Computed properties of ZrTi2Pt2NiGe3 (P1)

ZrTi2Pt2NiGe3 was built from Ti3Pt2NiGe3 (Imm2; itself made from TiPtGe by substitution) by replacing 33.3% of the Ti by Zr in an ordered pattern, then rearranging the Zr and Ti atoms into a pattern of space group P1.

How was it computed?
The geometry is from HSE06 (our DFT code, 420 eV cutoff). Values from r2SCAN (our DFT code) follow a separate relaxation.

Computing times, on virtual CPUs of a shared AMD EPYC server
Method | k-points | One run
HSE06 (our DFT code) | 4×4×4 | 2.4 min on 6 CPUs
HSE06 (VASP) | 2×2×2 | not given
r2SCAN (our DFT code) | 4×4×4 | 2.9 min on 2 CPUs
r2SCAN+rVV10 (our DFT code) | 4×4×4 | 69 s on 2 CPUs
M06-2X (VASP) | 2×2×2 | not given
One run is the wall time to compute the 18-atom cell from scratch, at fixed geometry with those k-points, plus any analysis of its bands, orbitals and charges, which differs between methods. Semilocal runs correct the energies, forces and stresses of HSE06 (VASP) for a coarse k-mesh, and a single run's time leaves them out.

The properties listed below are for a state with no moment on Ni. Spin-orbit coupling is left out of the properties listed below, though the crystal holds Pt.

Where are the atoms?
The crystal is triclinic, P1 (No. 1), with a = 7.228 Å, b = 7.238 Å, c = 7.245 Å, α = 99.8°, β = 99.6°, γ = 119.9°. Its sites are Zr (0.346, 0.661, 0.498), (0.496, 0.488, 0.010); Ti (0.844, 0.161, 0.997), (0.993, 0.986, 0.508), (0.168, 0.837, 0.997), (0.669, 0.337, 0.497); Ni (0.639, 0.622, 0.383), (0.120, 0.112, 0.873); Ge (0.587, 0.908, 0.257), (0.085, 0.400, 0.752), (0.763, 0.752, 0.749), (0.251, 0.244, 0.244), (0.915, 0.579, 0.254), (0.410, 0.081, 0.752); Pt (0.464, 0.797, 0.883), (0.953, 0.277, 0.373), (0.291, 0.961, 0.374), (0.801, 0.453, 0.873).

What does the calculation predict?
Property | HSE06 | r2SCAN
Band gap (eV) | 1.11 | 0.87
Formation energy (eV/atom) | −0.974 | −0.919
Volume per atom (Å³) | 17.19 | 17.33

In HSE06 the gap is indirect; the conduction edge is mainly Ti d, Ni d and Pt d. M06-2X typically makes a semiconductor's gap 2.3 eV too wide. The hybrid M06-2X in the program VASP disagrees on the band gap, giving 2.94 eV.

What is known of its stability?
At 0 K, PBEsol in our DFT code finds no imaginary vibration at the zone centre. In HSE06 another ordering, of space group Imm2, lies 4 meV/atom lower.